Relaxed structures: SiC

In SiC, every Si atom was replaced by Zr or Pb. Each began in the structure of SiC, and the atoms and the lattice relaxed within its symmetry.

ZrC (R-3m), unstable to distortion according to a learned potential, relaxed in PBEsol (VASP):
{"group": "R-3m", "cell": {"a": 3.461, "c": 19.029}, "sites": [["C", "6c", 0, 0, 0.0379], ["Zr", "6c", 0, 0, 0.4172]]}

PbC (R-3m), unstable to distortion according to a learned potential, relaxed in PBEsol (VASP):
{"group": "R-3m", "cell": {"a": 3.576, "c": 22.596}, "sites": [["C", "6c", 0, 0, 0.029], ["Pb", "6c", 0, 0, 0.4231]]}
